Computed properties of Li2SeS (P63mc)

This crystal was modelled from LiO (P63/mmc) by replacing O by S, then replacing 50% of the S by Se in an ordered pattern.

r2SCAN: meta-GGA DFT (VASP), gave the structure
PBE0@PBE: hybrid DFT (GPAW), at the r2SCAN geometry
PBEsol: plane-wave DFT (VASP), relaxed for itself

Computing times, on virtual CPUs of a shared server
Method | k-points | One run
r2SCAN (VASP) | 8×8×3 | not given
r2SCAN (GPAW) | 8×8×3 | 38 s on 2 CPUs
PBEsol (VASP) | 8×8×3 | not given
r2SCAN+rVV10 (VASP) | 8×8×3 | not given
PBE0@PBE (GPAW) | 4×4×2 | 30 s on 2 CPUs
One run is the wall time to compute the 8-atom cell from scratch, at fixed geometry with those k-points, plus any analysis of its bands, orbitals and charges, which differs between methods.

The formation energy's elemental references include the S8 molecule. In r2SCAN, the valence edge lies off the points of symmetry and was only roughly located, which at times puts the hole mass 10% or more off.

The crystal is hexagonal (P63mc). Its primitive cell in POSCAR format:
Li2SeS
1.0
4.0733 0 0
-2.0367 3.5276 0
0 0 9.8974
Li Se S
4 2 2
Direct
0 0 0.9965
0 0 0.4965
0.3333 0.6667 0.2575
0.6667 0.3333 0.7575
0.3333 0.6667 0.6323
0.6667 0.3333 0.1323
0.6667 0.3333 0.3637
0.3333 0.6667 0.8637

Li has 3 S at 2.58 to 2.69 and 3 Se at 2.66 to 2.71 Å.

Property | Method and value
Band gap (eV) | r2SCAN gives 0.84, PBE0@PBE gives 2.10, PBEsol gives 0.39
Formation energy (eV/atom) | r2SCAN gives −1.054, PBEsol gives −0.917
Volume per atom (Å³) | r2SCAN gives 17.78, PBEsol gives 17.26
Harmonic-mean electron mass (m_e) | r2SCAN gives 0.421, PBEsol gives 0.337
Harmonic-mean hole mass (m_e) | r2SCAN gives 0.80, PBEsol gives 0.68

In r2SCAN the gap is nearly direct; the valence edge is mainly Se p and S p; the conduction edge is mainly Se p and S p.

At 0 K, PBEsol finds no imaginary vibration at the zone centre. Its r2SCAN energy of mixing from LiS and LiSe in the P63/mmc structure is +15 meV/atom.